Relaxed structures: BeS

A uniaxial stress strained BeS along [110]. Positive strain is tensile. The atoms and the rest of the lattice relaxed, so that the only stress is the imposed one.

BeS (F-43m), relaxed in LDA (GPAW):
{"group": "F-43m", "cell": {"a": 4.805}, "sites": [["Be", "4a", 0, 0, 0], ["S", "4c", 0.25, 0.25, 0.25]]}

BeS (F-43m), -2% uniaxial strain along [110], relaxed in r2SCAN (VASP):
{"group": "Imm2", "cell": {"a": 3.377, "b": 3.446, "c": 4.91}, "sites": [["Be", "2a", 0, 0, 0.999], ["S", "2b", 0, 0.5, 0.751]]}

BeS (F-43m), -2% uniaxial strain along [110], relaxed in PBEsol (VASP):
{"group": "Imm2", "cell": {"a": 3.355, "b": 3.425, "c": 4.879}, "sites": [["Be", "2a", 0, 0, 0.0012], ["S", "2b", 0, 0.5, 0.2488]]}

BeS (F-43m), -2% uniaxial strain along [110], relaxed in LDA (GPAW):
{"group": "Imm2", "cell": {"a": 3.33, "b": 3.399, "c": 4.843}, "sites": [["Be", "2a", 0, 0, 0.9987], ["S", "2b", 0, 0.5, 0.7513]]}

BeS (F-43m), -2% uniaxial strain along [110], relaxed in r2SCAN+D3(BJ) (GPAW):
{"group": "Imm2", "cell": {"a": 3.364, "b": 3.433, "c": 4.893}, "sites": [["Be", "2a", 0, 0, 0.9989], ["S", "2b", 0, 0.5, 0.7511]]}

BeS (F-43m), -1% uniaxial strain along [110], relaxed in r2SCAN (VASP):
{"group": "Imm2", "cell": {"a": 3.411, "b": 3.446, "c": 4.891}, "sites": [["Be", "2a", 0, 0, 0.9995], ["S", "2b", 0, 0.5, 0.7505]]}

BeS (F-43m), -1% uniaxial strain along [110], relaxed in PBEsol (VASP):
{"group": "Imm2", "cell": {"a": 3.389, "b": 3.424, "c": 4.86}, "sites": [["Be", "2a", 0, 0, 0.0006], ["S", "2b", 0, 0.5, 0.2494]]}

BeS (F-43m), -1% uniaxial strain along [110], relaxed in LDA (GPAW):
{"group": "Imm2", "cell": {"a": 3.363, "b": 3.398, "c": 4.824}, "sites": [["Be", "2a", 0, 0, 0.9994], ["S", "2b", 0, 0.5, 0.7506]]}

BeS (F-43m), -1% uniaxial strain along [110], relaxed in r2SCAN+D3(BJ) (GPAW):
{"group": "Imm2", "cell": {"a": 3.398, "b": 3.433, "c": 4.874}, "sites": [["Be", "2a", 0, 0, 0.9994], ["S", "2b", 0, 0.5, 0.7506]]}

BeS (F-43m), +1% uniaxial strain along [110], relaxed in r2SCAN (VASP):
{"group": "Imm2", "cell": {"a": 3.445, "b": 3.48, "c": 4.854}, "sites": [["Be", "2a", 0, 0, 0.9995], ["S", "2b", 0, 0.5, 0.7505]]}

BeS (F-43m), +1% uniaxial strain along [110], relaxed in LDA (GPAW):
{"group": "Imm2", "cell": {"a": 3.397, "b": 3.431, "c": 4.785}, "sites": [["Be", "2a", 0, 0, 0.9994], ["S", "2b", 0, 0.5, 0.7506]]}

BeS (F-43m), +1% uniaxial strain along [110], relaxed in r2SCAN+D3(BJ) (GPAW):
{"group": "Imm2", "cell": {"a": 3.432, "b": 3.467, "c": 4.835}, "sites": [["Be", "2a", 0, 0, 0.9995], ["S", "2b", 0, 0.5, 0.7505]]}

BeS (F-43m), +2% uniaxial strain along [110], relaxed in r2SCAN (VASP):
{"group": "Imm2", "cell": {"a": 3.445, "b": 3.515, "c": 4.834}, "sites": [["Be", "2a", 0, 0, 0.9991], ["S", "2b", 0, 0.5, 0.7509]]}

BeS (F-43m), +2% uniaxial strain along [110], relaxed in PBEsol (VASP):
{"group": "Imm2", "cell": {"a": 3.422, "b": 3.492, "c": 4.802}, "sites": [["Be", "2a", 0, 0, 0.9988], ["S", "2b", 0, 0.5, 0.7512]]}

BeS (F-43m), +2% uniaxial strain along [110], relaxed in LDA (GPAW):
{"group": "Imm2", "cell": {"a": 3.396, "b": 3.465, "c": 4.765}, "sites": [["Be", "2a", 0, 0, 0.9988], ["S", "2b", 0, 0.5, 0.7512]]}

BeS (F-43m), +2% uniaxial strain along [110], relaxed in r2SCAN+D3(BJ) (GPAW):
{"group": "Imm2", "cell": {"a": 3.432, "b": 3.501, "c": 4.815}, "sites": [["Be", "2a", 0, 0, 0.9989], ["S", "2b", 0, 0.5, 0.7511]]}

BeS (F-43m), +2% uniaxial strain along [110], other dimensions held, relaxed in r2SCAN (VASP):
{"group": "Imm2", "cell": {"a": 3.446, "b": 3.515, "c": 4.873}, "sites": [["Be", "2a", 0, 0, 0.0009], ["S", "2b", 0, 0.5, 0.2491]]}

BeS (F-43m), +2% uniaxial strain along [110], other dimensions held, relaxed in PBEsol (VASP):
{"group": "Imm2", "cell": {"a": 3.423, "b": 3.492, "c": 4.841}, "sites": [["Be", "2a", 0, 0, 0.9989], ["S", "2b", 0, 0.5, 0.7511]]}

BeS (F-43m), +2% uniaxial strain along [110], other dimensions held, relaxed in LDA (GPAW):
{"group": "Imm2", "cell": {"a": 3.397, "b": 3.465, "c": 4.805}, "sites": [["Be", "2a", 0, 0, 0.9989], ["S", "2b", 0, 0.5, 0.7511]]}

BeS (F-43m), +2% uniaxial strain along [110], other dimensions held, relaxed in r2SCAN+D3(BJ) (GPAW):
{"group": "Imm2", "cell": {"a": 3.433, "b": 3.501, "c": 4.855}, "sites": [["Be", "2a", 0, 0, 0.001], ["S", "2b", 0, 0.5, 0.249]]}
